Relaxed structures: HgSnSe

Films of HgSnSe with (11-20) faces were cut to different thicknesses. Each has the bulk's composition, and bare surfaces. The in-plane lattice was held at the bulk's, and all atoms relaxed.

The (11-20) surface of HgSnSe (P3m1), 4.1 Å film, relaxed in HSE06 (VASP):
6
Lattice="5.713 0 0 0 7.3702 0 0 0 15.0644" pbc="T T F"
Sn 2.216 6.132 6.436
Se 3.379 1.242 6.548
Hg 5.642 7.367 7.508
Hg 5.642 3.681 7.556
Se 3.379 4.927 8.516
Sn 2.216 2.447 8.628

The (11-20) surface of HgSnSe (P3m1), 4.1 Å film, relaxed in PBEsol (VASP):
6
Lattice="5.285 0 0 0 7.208 0 0 0 15.0644" pbc="T T F"
Se 3.171 1.25 6.405
Sn 2.013 5.926 6.54
Hg 5.212 3.636 7.271
Hg 5.212 0.032 7.793
Sn 2.013 2.322 8.524
Se 3.171 4.854 8.659

The (11-20) surface of HgSnSe (P3m1), 4.1 Å film, relaxed in r2SCAN (VASP):
6
Lattice="5.5495 0 0 0 7.3836 0 0 0 15.0644" pbc="T T F"
Sn 2.162 6.127 6.441
Se 3.274 1.27 6.491
Hg 5.48 3.679 7.54
Hg 5.48 7.371 7.524
Sn 2.162 2.435 8.623
Se 3.274 4.962 8.573

The (11-20) surface of HgSnSe (P3m1), 6.2 Å film, relaxed in HSE06 (VASP):
9
Lattice="5.713 0 0 0 7.3702 0 0 0 17.1288" pbc="T T F"
Hg 0.505 3.266 5.494
Se 3.49 1.139 6.683
Sn 1.8 6.455 6.787
Hg 5.428 0.306 8.564
Sn 2.028 2.399 8.564
Se 3.24 5.055 8.564
Sn 1.8 6.455 10.342
Se 3.49 1.139 10.446
Hg 0.505 3.266 11.635

The (11-20) surface of HgSnSe (P3m1), 6.2 Å film, relaxed in PBEsol (VASP):
9
Lattice="5.285 0 0 0 7.208 0 0 0 17.1288" pbc="T T F"
Hg 0.183 3.396 6.167
Se 3.352 1.12 6.595
Sn 1.685 6.198 6.761
Hg 5.07 0.216 8.564
Sn 1.917 2.325 8.564
Se 3.189 4.863 8.564
Sn 1.685 6.198 10.368
Se 3.352 1.12 10.533
Hg 0.183 3.396 10.962

The (11-20) surface of HgSnSe (P3m1), 6.2 Å film, relaxed in r2SCAN (VASP):
9
Lattice="5.5495 0 0 0 7.3836 0 0 0 17.1288" pbc="T T F"
Hg 0.348 3.367 5.833
Se 3.436 1.132 6.654
Sn 1.77 6.424 6.765
Hg 5.333 0.264 8.564
Sn 1.989 2.406 8.564
Se 3.22 5.02 8.564
Sn 1.77 6.424 10.363
Se 3.436 1.132 10.475
Hg 0.348 3.367 11.295

The (11-20) surface of HgSnSe (P3m1), 8.3 Å film, relaxed in HSE06 (VASP):
12
Lattice="5.713 0 0 0 7.3702 0 0 0 19.1932" pbc="T T F"
Hg 4.824 4.449 4.948
Sn 2.355 6.074 6.61
Se 3.663 0.999 6.651
Hg 0.143 7.274 8.012
Sn 2.181 2.211 8.557
Se 3.597 4.79 8.657
Se 3.597 1.105 10.536
Sn 2.181 5.896 10.636
Hg 0.143 3.589 11.181
Se 3.663 4.684 12.543
Sn 2.355 2.389 12.584
Hg 4.824 0.764 14.245

The (11-20) surface of HgSnSe (P3m1), 8.3 Å film, relaxed in PBEsol (VASP):
12
Lattice="5.285 0 0 0 7.208 0 0 0 19.1932" pbc="T T F"
Hg 4.657 4.07 5.767
Se 3.38 1.076 6.516
Sn 2.141 5.944 6.675
Hg 0.049 7.117 8.276
Sn 1.88 2.261 8.444
Se 3.399 4.759 8.819
Se 3.399 1.155 10.374
Sn 1.88 5.865 10.749
Hg 0.049 3.513 10.917
Sn 2.141 2.34 12.519
Se 3.38 4.68 12.677
Hg 4.657 0.467 13.426

The (11-20) surface of HgSnSe (P3m1), 8.3 Å film, relaxed in r2SCAN (VASP):
12
Lattice="5.5495 0 0 0 7.3836 0 0 0 19.1932" pbc="T T F"
Hg 4.761 4.308 5.378
Se 3.546 1.035 6.588
Sn 2.268 6.104 6.63
Hg 0.129 7.29 8.156
Sn 2.067 2.263 8.497
Se 3.511 4.842 8.72
Se 3.511 1.15 10.473
Sn 2.067 5.955 10.696
Hg 0.129 3.598 11.037
Sn 2.268 2.412 12.564
Se 3.546 4.727 12.605
Hg 4.761 0.617 13.815

The (11-20) surface of HgSnSe (P3m1), 10.3 Å film, relaxed in HSE06 (VASP):
15
Lattice="5.713 0 0 0 7.3702 0 0 0 21.2576" pbc="T T F"
Hg 0.009 3.714 6.08
Sn 2.25 6.198 6.548
Se 3.58 1.164 6.678
Hg 0.04 0.031 7.882
Sn 2.057 2.358 8.552
Se 3.277 4.923 8.697
Se 3.433 1.261 10.629
Hg 5.676 3.679 10.629
Sn 1.801 6.189 10.629
Se 3.277 4.923 12.56
Sn 2.057 2.358 12.706
Hg 0.04 0.031 13.376
Se 3.58 1.164 14.58
Sn 2.25 6.198 14.709
Hg 0.009 3.714 15.178

The (11-20) surface of HgSnSe (P3m1), 10.3 Å film, relaxed in PBEsol (VASP):
15
Lattice="5.285 0 0 0 7.208 0 0 0 21.2576" pbc="T T F"
Se 3.351 1.209 6.583
Hg 0.01 3.584 6.57
Sn 1.891 6.07 6.573
Hg 5.207 0.018 8.305
Sn 1.93 2.292 8.565
Se 3.139 4.855 8.645
Se 3.484 1.12 10.629
Hg 5.256 3.597 10.629
Sn 1.613 6.08 10.629
Se 3.139 4.855 12.613
Sn 1.93 2.292 12.692
Hg 5.207 0.018 12.953
Se 3.351 1.209 14.674
Hg 0.01 3.584 14.687
Sn 1.891 6.07 14.685

The (11-20) surface of HgSnSe (P3m1), 10.3 Å film, relaxed in r2SCAN (VASP):
15
Lattice="5.5495 0 0 0 7.3836 0 0 0 21.2576" pbc="T T F"
Hg 0.048 3.666 6.376
Se 3.463 1.177 6.636
Sn 2.066 6.241 6.556
Hg 5.542 0.03 8.146
Sn 2.02 2.352 8.563
Se 3.213 4.953 8.644
Se 3.481 1.198 10.629
Hg 5.544 3.728 10.629
Sn 1.751 6.229 10.629
Se 3.213 4.953 12.613
Sn 2.02 2.352 12.695
Hg 5.542 0.03 13.112
Se 3.463 1.177 14.621
Sn 2.066 6.241 14.702
Hg 0.048 3.666 14.882
